Relaxed structures: ZrTiO4

Films of ZrTiO4 with (001) faces were cut to different thicknesses. Each has the bulk's composition, and bare surfaces. Indices refer to the conventional cell of the ordered crystal (C2/m). The in-plane lattice was held at the bulk's, and all atoms relaxed.

The (001) surface of ZrTiO4 (C2/m), 6.5 Å film, relaxed in PBEsol (Quantum ESPRESSO):
12
Lattice="6.6409 -0.0007 0 -1.1249 3.6987 0 0 0 19.1098" pbc="T T F"
O 1.289 0.392 6.376
O 3.822 1.162 7.759
Ti 1.76 0.535 7.914
Zr 3.585 3.111 8.302
O 1.625 2.515 8.389
O 0.033 0.01 8.811
O 3.586 3.111 10.299
O 1.995 0.607 10.721
Zr 0.034 0.01 10.808
Ti 1.859 2.586 11.195
O -0.203 1.959 11.351
O 2.33 2.729 12.734

The (001) surface of ZrTiO4 (C2/m), 12.9 Å film, relaxed in PBEsol (Quantum ESPRESSO):
24
Lattice="6.6409 -0.0007 0 -1.1249 3.6987 0 0 0 25.5821" pbc="T T F"
O 1.378 0.419 6.48
O 3.836 1.167 7.794
Ti 1.761 0.536 8.049
Zr 3.664 3.135 8.284
O 1.661 2.525 8.592
O 0.011 0.003 8.814
O 3.589 3.112 10.313
O 2.047 0.622 10.64
Ti 1.825 2.576 10.935
O -0.064 2.001 11.041
Zr 5.49 3.69 10.952
O 2.168 2.68 12.643
O 5.071 3.563 12.939
O 1.787 0.544 14.541
Zr 1.749 2.552 14.63
Ti 5.414 3.667 14.647
O -0.324 1.922 14.942
O 3.65 3.131 15.269
O 1.712 2.541 16.768
O 0.062 0.019 16.99
Zr 3.575 3.108 17.298
Ti -0.038 2.009 17.533
O 4.528 1.377 17.788
O 0.345 2.125 19.102

The (001) surface of ZrTiO4 (C2/m), 19.4 Å film, relaxed in PBEsol (Quantum ESPRESSO):
36
Lattice="6.6409 -0.0007 0 -1.1249 3.6987 0 0 0 32.0544" pbc="T T F"
O 1.359 0.413 6.479
O 3.816 1.161 7.796
Ti 1.739 0.529 8.049
Zr 3.649 3.13 8.282
O 1.64 2.519 8.594
O 5.507 3.695 8.813
O 3.567 3.105 10.314
O 2.02 0.614 10.628
Ti 1.794 2.566 10.912
O -0.093 1.992 11.023
Zr 5.462 3.682 10.963
O 2.136 2.67 12.624
O 5.124 3.579 12.964
O 1.805 0.549 14.582
Zr 1.805 2.569 14.617
Ti 5.397 3.662 14.693
O -0.302 1.929 15.062
O 3.656 3.132 15.25
O 1.687 2.533 16.804
O 0.128 0.039 16.992
Ti -0.055 2.004 17.361
Zr 3.537 3.096 17.438
O 4.663 1.418 17.472
O 0.218 2.087 19.091
O 3.207 2.996 19.43
O 5.436 3.674 21.031
Zr -0.12 1.984 21.091
Ti 3.548 3.1 21.143
O 4.448 1.353 21.426
O 1.775 2.56 21.741
O -0.165 1.97 23.242
O 3.702 3.146 23.461
Zr 1.694 2.536 23.772
Ti 4.728 1.438 24.006
O 2.651 0.806 24.258
O 5.108 1.554 25.576
